Trigonal B2Al2AsPSb2 from first principles

B2Al2AsPSb2 was built from GaAlAsSb (R3m; itself made from AlSb by substitution) by replacing Ga by B, then replacing 50% of the As by P in an ordered pattern. Its cell repeats the parent's along one axis only, so it is a superlattice, whose gap and energy can be far from those of a well-mixed alloy.

Method
Structure relaxed by PBEsol in the program GPAW. Also run on that structure: PW91 (VASP). Relaxed separately: the machine-learned potential MACE-MPA-0.

Computing times, on virtual CPUs of a shared server
Method | k-points | One run
PBEsol (GPAW) | 5×5×5 | 9.2 min on 2 CPUs
PW91 (VASP) | 5×5×5 | not given
HSE06 (VASP) | 3×3×3 | not given
MACE-MPA-0 | n/a | under 1 s on 1 CPU
One run is the wall time to compute the 8-atom cell from scratch, at fixed geometry with those k-points, plus any analysis of its bands, orbitals and charges, which differs between methods.

The formation energy's elemental references include orthorhombic P.

Properties
Band gap (eV): PW91 gives 0.66
Formation energy (eV/atom): PBEsol gives 0.003, MACE-MPA-0 gives −0.022
Volume per atom (Å³): PBEsol gives 19.90, MACE-MPA-0 gives 20.46
Bulk modulus (GPa): MACE-MPA-0 gives 84
Harmonic-mean electron mass (m_e): PW91 gives 0.325
Harmonic-mean hole mass (m_e): PW91 gives 0.25

Stability
At 0 K, MACE-MPA-0 finds no imaginary vibration in a supercell of 32 atoms.

Structure
The crystal is trigonal (R3m). Its primitive cell in fractional coordinates:
a, b, c = 3.806, 3.806, 12.885 Å; α, β, γ = 98.49°, 90°, 60°
Al 0.9984 0.0032 0.0047
Al 0.4959 0.0082 0.5124
B 0.7551 0.4898 0.7347
B 0.2522 0.4957 0.2435
P 0.8069 0.3862 0.5793
As 0.3069 0.3862 0.0794
Sb 0.5661 0.8678 0.3017
Sb 0.0685 0.863 0.7944